Relaxed structures: ZrTiI4

In a sheet of ZrTiI4, one Zr atom in 6 was replaced by V, Nb or Ta. All runs used one cell of 36 atoms, in which the atoms and the in-plane lattice relaxed.

A sheet of ZrTiI4, relaxed in PBEsol:
36
Lattice="11.0312 6.6703 0 -11.0312 6.6703 0 0 0 17.3008" pbc="T T F"
I -5.516 3.352 6.55
I -1.839 3.352 6.55
I 1.839 3.352 6.55
I 5.516 3.352 6.55
I -1.839 10.022 6.55
I 1.839 10.022 6.55
I -7.354 6.578 7
I -3.677 6.578 7
I 0 6.578 7
I 3.677 6.578 7
I 7.354 6.578 7
I 0 13.248 7
Ti -3.677 3.959 8.571
Ti 0 3.959 8.571
Ti 3.677 3.959 8.571
Ti -3.677 10.629 8.571
Ti 0 10.629 8.571
Ti 3.677 10.629 8.571
Zr -1.839 1.469 8.664
Zr 1.839 1.469 8.664
Zr -5.516 8.139 8.664
Zr -1.839 8.139 8.664
Zr 1.839 8.139 8.664
Zr 5.516 8.139 8.664
I -5.516 5.479 10.124
I -1.839 5.479 10.124
I 1.839 5.479 10.124
I 5.516 5.479 10.124
I -1.839 12.15 10.124
I 1.839 12.15 10.124
I -3.677 2.244 10.748
I 0 2.244 10.748
I 3.677 2.244 10.748
I -3.677 8.914 10.748
I 0 8.914 10.748
I 3.677 8.914 10.748

V substituting for Zr in a sheet of ZrTiI4, 1 in 6, spin-polarized, relaxed in PBEsol:
36
Lattice="11.1514 6.6467 0 -11.1514 6.6467 0 0 0 17.3008" pbc="T T F"
I -1.951 3.315 6.477
I -5.483 9.962 6.477
I -5.604 3.364 6.553
I -1.83 10.011 6.553
I 1.859 10.007 6.592
I 1.859 3.239 6.909
I -3.694 6.554 6.938
I 7.411 6.554 6.938
I -0.028 6.55 7.007
I 3.745 6.55 7.007
I -7.454 6.603 7.104
I 0.02 13.249 7.104
Zr -2.002 1.496 8.638
Ti -3.721 3.969 8.553
Ti -0.316 3.998 8.555
Ti 4.033 3.998 8.555
Zr -5.432 8.143 8.638
Ti -3.713 10.616 8.553
Ti -0.029 10.605 8.577
Ti 3.746 10.605 8.577
V 1.859 1.224 8.713
Zr -1.899 8.122 8.668
Zr 1.859 8.089 8.669
Zr 5.616 8.122 8.668
I 1.859 5.389 10.041
I -5.565 5.483 10.114
I -1.869 12.13 10.114
I 1.859 12.096 10.114
I -1.924 5.506 10.193
I 5.641 5.506 10.193
I 0.015 2.173 10.571
I -7.449 8.82 10.571
I -0.001 8.867 10.727
I 3.718 8.867 10.727
I -3.74 2.281 10.772
I -3.695 8.928 10.772

Nb substituting for Zr in a sheet of ZrTiI4, 1 in 6, spin-polarized, relaxed in PBEsol:
36
Lattice="11.0466 6.6296 0 -11.0466 6.6296 0 0 0 17.3008" pbc="T T F"
I -5.542 3.341 6.549
I -1.823 9.971 6.549
I 1.841 9.973 6.548
I -1.848 3.322 6.556
I 1.841 3.277 6.558
I 5.531 3.322 6.556
I -3.679 6.532 6.999
I 0.008 6.527 6.993
I 3.674 6.527 6.993
I 7.361 6.532 6.999
I -7.401 6.586 7.046
I 0.037 13.216 7.046
Ti 0.038 3.884 8.548
Ti 3.644 3.884 8.548
Ti -3.703 3.931 8.568
Ti -3.661 10.561 8.568
Ti 0.013 10.586 8.573
Ti 3.67 10.586 8.573
Zr -1.866 1.452 8.679
Nb 1.841 1.526 8.676
Zr -5.499 8.082 8.679
Zr -1.822 8.087 8.665
Zr 1.841 8.095 8.663
Zr 5.504 8.087 8.665
I -5.52 5.449 10.14
I -1.826 5.428 10.11
I 1.841 5.436 10.123
I 5.508 5.428 10.11
I -1.844 12.079 10.14
I 1.841 12.152 10.095
I 0.029 2.199 10.703
I 3.654 2.199 10.703
I 0.009 8.876 10.75
I 3.673 8.876 10.75
I -3.7 2.223 10.757
I -3.664 8.853 10.757

Nb substituting for Zr in a sheet of ZrTiI4, 1 in 6, spin-polarized, relaxed in r2SCAN:
36
Lattice="11.4711 6.7676 0 -11.4711 6.7676 0 0 0 17.3008" pbc="T T F"
I 1.912 3.362 6.48
I 1.912 10.178 6.456
I -5.773 3.443 6.577
I -1.899 3.406 6.562
I 5.722 3.406 6.562
I -1.874 10.211 6.577
I -3.813 6.723 6.986
I 0.002 6.724 6.97
I 3.822 6.724 6.97
I 7.637 6.723 6.986
I -11.435 6.778 7.027
I -7.683 6.778 7.027
Ti 0.122 3.94 8.533
Ti 3.702 3.94 8.533
Ti -3.824 4.003 8.587
Zr 1.912 8.3 8.631
Ti -3.823 10.771 8.587
Ti 0.146 10.795 8.563
Ti 3.678 10.795 8.563
Zr -1.952 1.488 8.688
Nb 1.912 1.611 8.659
Zr -5.695 8.255 8.688
Zr -1.896 8.262 8.676
Zr 5.719 8.262 8.676
I -5.751 5.531 10.141
I -1.878 5.521 10.125
I 1.912 5.541 10.129
I 5.701 5.521 10.125
I -1.897 12.299 10.141
I 1.912 12.4 10.151
I 0.027 2.201 10.705
I -7.675 8.968 10.705
I -3.801 8.968 10.812
I 0.02 8.998 10.764
I 3.804 8.998 10.764
I 7.625 8.968 10.812

Ta substituting for Zr in a sheet of ZrTiI4, 1 in 6, spin-polarized, relaxed in PBEsol:
36
Lattice="11.0328 6.6251 0 -11.0328 6.6251 0 0 0 17.3008" pbc="T T F"
I -5.535 3.336 6.548
I 1.839 3.252 6.537
I -1.82 9.961 6.548
I 1.839 9.964 6.547
I -1.842 3.322 6.558
I 5.519 3.322 6.558
I -3.678 6.528 7
I 0.013 6.52 6.991
I 3.665 6.52 6.991
I 7.356 6.528 7
I -7.399 6.584 7.048
I 0.044 13.209 7.048
Ti 0.059 3.878 8.548
Ti 3.619 3.878 8.548
Ti -3.701 3.928 8.567
Ti -3.655 10.553 8.567
Ti 0.012 10.578 8.571
Ti 3.666 10.578 8.571
Zr -1.856 1.455 8.679
Ta 1.839 1.532 8.673
Zr -5.5 8.08 8.679
Zr -1.816 8.081 8.667
Zr 1.839 8.091 8.666
Zr 5.494 8.081 8.667
I -5.514 5.448 10.142
I -1.819 5.423 10.108
I 1.839 5.438 10.133
I 5.496 5.423 10.108
I -9.194 5.533 10.091
I -1.841 12.073 10.142
I 0.04 2.189 10.707
I 3.638 2.189 10.707
I -3.692 2.222 10.757
I -3.664 8.847 10.757
I 0.009 8.876 10.753
I 3.669 8.876 10.753

Ta substituting for Zr in a sheet of ZrTiI4, 1 in 6, spin-polarized, relaxed in r2SCAN:
36
Lattice="11.4468 6.7605 0 -11.4468 6.7605 0 0 0 17.3008" pbc="T T F"
I 1.908 3.338 6.471
I 1.908 10.168 6.456
I -5.761 3.442 6.573
I -1.893 3.403 6.555
I 5.709 3.403 6.555
I -1.87 10.203 6.573
I -3.813 6.718 6.984
I 0.001 6.716 6.966
I 3.815 6.716 6.966
I 7.628 6.718 6.984
I -11.395 6.78 7.04
I -7.683 6.78 7.04
Ti 0.123 3.912 8.531
Ti 3.693 3.912 8.531
Ti -3.813 4.002 8.586
Zr 1.908 8.29 8.63
Ti -3.818 10.763 8.586
Ti 0.139 10.783 8.563
Ti 3.677 10.783 8.563
Zr -1.938 1.495 8.689
Ta 1.908 1.628 8.663
Zr -5.693 8.256 8.689
Zr -1.897 8.255 8.675
Zr 5.713 8.255 8.675
I -5.738 5.528 10.144
I -1.87 5.514 10.126
I 1.908 5.532 10.123
I 5.686 5.514 10.126
I -9.539 5.642 10.144
I -1.894 12.289 10.144
I 0.044 2.184 10.712
I -7.676 8.944 10.712
I -3.8 8.963 10.815
I 0.018 8.989 10.764
I 3.798 8.989 10.764
I 7.616 8.963 10.815
